Relaxed structures: Sr2Zn4Ga3Ge

One point defect at a time was put into Sr2Zn4Ga3Ge: Ga-on-Zn antisite (site 1 of 3); Ga-on-Zn antisite (site 3 of 3); Ge-on-Ga antisite (4-fold site). The perfect cell has 30 atoms. Its lattice was held, and the atoms relaxed.

Sr2Zn4Ga3Ge (started in C222), relaxed in r2SCAN+D3(BJ):
{"group": "P-4m2", "cell": {"a": 4.307, "c": 10.683}, "sites": [["Ga", "1c", 0.5, 0.5, 0.5], ["Ga", "2g", 0, 0.5, 0.8698], ["Ge", "1d", 0, 0, 0.5], ["Sr", "2g", 0, 0.5, 0.249], ["Zn", "1a", 0, 0, 0], ["Zn", "1b", 0.5, 0.5, 0], ["Zn", "2g", 0, 0.5, 0.6359]]}

A neutral Ga-on-Zn antisite (site 1 of 3) in Sr2Zn4Ga3Ge (C222), 30-atom cell, relaxed in r2SCAN:
{"group": "C222", "cell": {"a": 6.141, "b": 18.419, "c": 10.748}, "sites": [["Ga", "2a", 0, 0, 0], ["Ga", "2c", 0, 0.5, 0.5], ["Ga", "4h", 0, 0.1661, 0.5], ["Ga", "4k", 0.25, 0.25, 0.8678], ["Ga", "8l", 0.2482, 0.4157, 0.1307], ["Ge", "2d", 0, 0, 0.5], ["Ge", "4h", 0, 0.334, 0.5], ["Sr", "4k", 0.25, 0.25, 0.2507], ["Sr", "8l", 0.25, 0.4167, 0.7512], ["Zn", "2b", 0, 0.5, 0], ["Zn", "4g", 0, 0.1689, 0], ["Zn", "4g", 0, 0.3323, 0], ["Zn", "4k", 0.25, 0.25, 0.6339], ["Zn", "8l", 0.2495, 0.083, 0.3649]]}

A neutral Ga-on-Zn antisite (site 1 of 3) in Sr2Zn4Ga3Ge (C222), 30-atom cell, relaxed in PBEsol:
{"group": "C222", "cell": {"a": 6.087, "b": 18.256, "c": 10.674}, "sites": [["Ga", "2a", 0, 0, 0], ["Ga", "2c", 0, 0.5, 0.5], ["Ga", "4h", 0, 0.1663, 0.5], ["Ga", "4k", 0.25, 0.25, 0.8678], ["Ga", "8l", 0.2475, 0.4155, 0.1314], ["Ge", "2d", 0, 0, 0.5], ["Ge", "4h", 0, 0.3339, 0.5], ["Sr", "4k", 0.25, 0.25, 0.2503], ["Sr", "8l", 0.2498, 0.0833, 0.751], ["Zn", "2b", 0, 0.5, 0], ["Zn", "4g", 0, 0.1684, 0], ["Zn", "4g", 0, 0.3324, 0], ["Zn", "4k", 0.25, 0.25, 0.6347], ["Zn", "8l", 0.2496, 0.0831, 0.3646]]}

A neutral Ga-on-Zn antisite (site 1 of 3) in Sr2Zn4Ga3Ge (C222), 30-atom cell, relaxed in r2SCAN+D3(BJ):
{"group": "C222", "cell": {"a": 6.092, "b": 18.274, "c": 10.683}, "sites": [["Ga", "2a", 0, 0, 0], ["Ga", "2c", 0, 0.5, 0.5], ["Ga", "4h", 0, 0.1661, 0.5], ["Ga", "4k", 0.25, 0.25, 0.8677], ["Ga", "8l", 0.2481, 0.4157, 0.1309], ["Ge", "2d", 0, 0, 0.5], ["Ge", "4h", 0, 0.334, 0.5], ["Sr", "4k", 0.25, 0.25, 0.2505], ["Sr", "8l", 0.25, 0.0833, 0.7512], ["Zn", "2b", 0, 0.5, 0], ["Zn", "4g", 0, 0.1687, 0], ["Zn", "4g", 0, 0.3324, 0], ["Zn", "4k", 0.25, 0.25, 0.6344], ["Zn", "8l", 0.2496, 0.083, 0.3645]]}

A neutral Ga-on-Zn antisite (site 3 of 3) in Sr2Zn4Ga3Ge (C222), 30-atom cell, relaxed in r2SCAN:
30
Lattice="4.342 -4.342 0 -4.3411 -8.6831 0 0 0 -10.7483" pbc="T T T"
Zn -0.007 -8.666 -10.746
Zn -2.153 -6.52 -10.744
Zn 2.153 -2.163 -10.744
Zn 0.007 -0.018 -10.746
Ga -2.172 -4.344 -9.357
Ga 2.173 -4.339 -9.357
Ga -2.17 -8.683 -9.338
Sr 0.001 -10.854 -8.057
Sr 0.002 -6.508 -8.077
Sr -0.001 -2.176 -8.077
Zn -2.17 -8.683 -6.813
Zn 2.161 -4.351 -6.834
Zn -2.161 -4.333 -6.834
Ge 0.015 -8.659 -5.382
Ga -2.146 -6.498 -5.396
Ga 2.171 -6.513 -5.376
Ge 4.327 -4.366 -5.382
Ge 0 -4.342 -5.361
Ga 2.146 -2.186 -5.396
Ga 0.001 -10.854 -3.922
Zn 0.011 -6.508 -3.915
Zn -0.01 -2.175 -3.915
Sr -2.17 -8.683 -2.686
Sr -2.167 -4.342 -2.674
Sr 2.168 -4.342 -2.674
Ga 0.001 -10.854 -1.354
Ga 0.003 -6.508 -1.403
Ga -0.002 -2.175 -1.403
Zn 2.171 -6.513 -0.004
Zn 0 -4.342 -0.004

A neutral Ga-on-Zn antisite (site 3 of 3) in Sr2Zn4Ga3Ge (C222), 30-atom cell, relaxed in PBEsol:
30
Lattice="4.3041 -4.3041 0 -4.3024 -8.6064 0 0 0 -10.6736" pbc="T T T"
Zn -0.008 -8.587 -10.67
Zn -2.131 -6.464 -10.669
Zn 2.132 -2.143 -10.669
Zn 0.009 -0.02 -10.67
Ga -2.151 -8.607 -9.267
Ga -2.153 -4.307 -9.289
Ga 2.154 -4.3 -9.289
Sr 0.001 -10.759 -8.002
Sr 0.003 -6.45 -8.023
Sr -0.002 -2.157 -8.023
Zn -2.151 -8.607 -6.772
Zn -2.141 -4.295 -6.794
Zn 2.142 -4.312 -6.794
Ga -2.125 -6.441 -5.359
Ga 2.126 -2.166 -5.359
Ge 0.016 -8.579 -5.348
Ga 2.153 -6.456 -5.339
Ge 0.001 -4.303 -5.326
Ge -0.014 -0.028 -5.348
Ga 0.001 -10.759 -3.884
Zn 0.011 -6.45 -3.882
Zn -0.009 -2.157 -3.882
Sr -2.151 -8.607 -2.666
Sr -2.149 -4.304 -2.654
Sr 2.15 -4.303 -2.654
Ga 0.005 -6.45 -1.398
Ga -0.003 -2.157 -1.398
Ga 0.001 -10.759 -1.341
Zn 2.153 -6.456 -0.004
Zn 0.001 -4.303 -0.004

A neutral Ga-on-Zn antisite (site 3 of 3) in Sr2Zn4Ga3Ge (C222), 30-atom cell, relaxed in r2SCAN+D3(BJ):
30
Lattice="4.3076 -4.3076 0 -4.3071 -8.6147 0 0 0 -10.6832" pbc="T T T"
Zn -0.007 -8.597 -10.681
Zn -2.136 -6.469 -10.679
Zn 2.136 -2.146 -10.679
Zn 0.007 -0.018 -10.681
Ga -2.153 -8.615 -9.279
Ga -2.155 -4.311 -9.298
Ga 2.155 -4.304 -9.298
Sr 0 -10.769 -8.009
Sr 0.002 -6.456 -8.028
Sr -0.002 -2.159 -8.028
Zn -2.153 -8.615 -6.776
Zn -2.144 -4.299 -6.798
Zn 2.144 -4.316 -6.798
Ge 0.015 -8.591 -5.351
Ga -2.129 -6.447 -5.362
Ge 4.293 -4.332 -5.351
Ga 2.129 -2.168 -5.362
Ga 2.154 -6.461 -5.343
Ge 0 -4.307 -5.331
Ga 0 -10.769 -3.891
Zn 0.011 -6.457 -3.887
Zn -0.01 -2.158 -3.887
Sr -2.153 -8.615 -2.669
Sr -2.151 -4.307 -2.658
Sr 2.151 -4.307 -2.658
Ga 0.003 -6.457 -1.397
Ga -0.002 -2.158 -1.397
Ga 0 -10.769 -1.348
Zn 2.154 -6.461 -0.003
Zn 0 -4.307 -0.004

A neutral Ge-on-Ga antisite (4-fold site) in Sr2Zn4Ga3Ge (C222), 30-atom cell, relaxed in r2SCAN:
{"group": "C222", "cell": {"a": 6.141, "b": 18.419, "c": 10.748}, "sites": [["Ga", "4h", 0, 0.3297, 0.5], ["Ga", "4k", 0.25, 0.25, 0.1269], ["Ga", "8l", 0.2496, 0.0829, 0.8678], ["Ge", "2c", 0, 0.5, 0.5], ["Ge", "2d", 0, 0, 0.5], ["Ge", "4h", 0, 0.1708, 0.5], ["Sr", "4k", 0.25, 0.25, 0.7546], ["Sr", "8l", 0.2496, 0.0826, 0.2525], ["Zn", "2a", 0, 0, 0], ["Zn", "2b", 0, 0.5, 0], ["Zn", "4g", 0, 0.1647, 0], ["Zn", "4g", 0, 0.3357, 0], ["Zn", "4k", 0.25, 0.25, 0.3606], ["Zn", "8l", 0.2492, 0.4152, 0.6324]]}

A neutral Ge-on-Ga antisite (4-fold site) in Sr2Zn4Ga3Ge (C222), 30-atom cell, relaxed in PBEsol:
{"group": "C222", "cell": {"a": 6.087, "b": 18.256, "c": 10.674}, "sites": [["Ga", "4h", 0, 0.3302, 0.5], ["Ga", "4k", 0.25, 0.25, 0.1272], ["Ga", "8l", 0.2497, 0.0828, 0.8676], ["Ge", "2c", 0, 0.5, 0.5], ["Ge", "2d", 0, 0, 0.5], ["Ge", "4h", 0, 0.1701, 0.5], ["Sr", "4k", 0.25, 0.25, 0.7545], ["Sr", "8l", 0.2495, 0.0827, 0.2519], ["Zn", "2a", 0, 0, 0], ["Zn", "2b", 0, 0.5, 0], ["Zn", "4g", 0, 0.1648, 0], ["Zn", "4g", 0, 0.3356, 0], ["Zn", "4k", 0.25, 0.25, 0.3602], ["Zn", "8l", 0.2491, 0.4153, 0.6334]]}

A neutral Ge-on-Ga antisite (4-fold site) in Sr2Zn4Ga3Ge (C222), 30-atom cell, relaxed in r2SCAN+D3(BJ):
{"group": "C222", "cell": {"a": 6.092, "b": 18.274, "c": 10.683}, "sites": [["Ga", "4h", 0, 0.3297, 0.5], ["Ga", "4k", 0.25, 0.25, 0.1271], ["Ga", "8l", 0.2496, 0.0829, 0.8675], ["Ge", "2c", 0, 0.5, 0.5], ["Ge", "2d", 0, 0, 0.5], ["Ge", "4h", 0, 0.1709, 0.5], ["Sr", "4k", 0.25, 0.25, 0.7545], ["Sr", "8l", 0.2496, 0.0826, 0.2526], ["Zn", "2a", 0, 0, 0], ["Zn", "2b", 0, 0.5, 0], ["Zn", "4g", 0, 0.1647, 0], ["Zn", "4g", 0, 0.3357, 0], ["Zn", "4k", 0.25, 0.25, 0.3602], ["Zn", "8l", 0.2493, 0.4151, 0.6327]]}
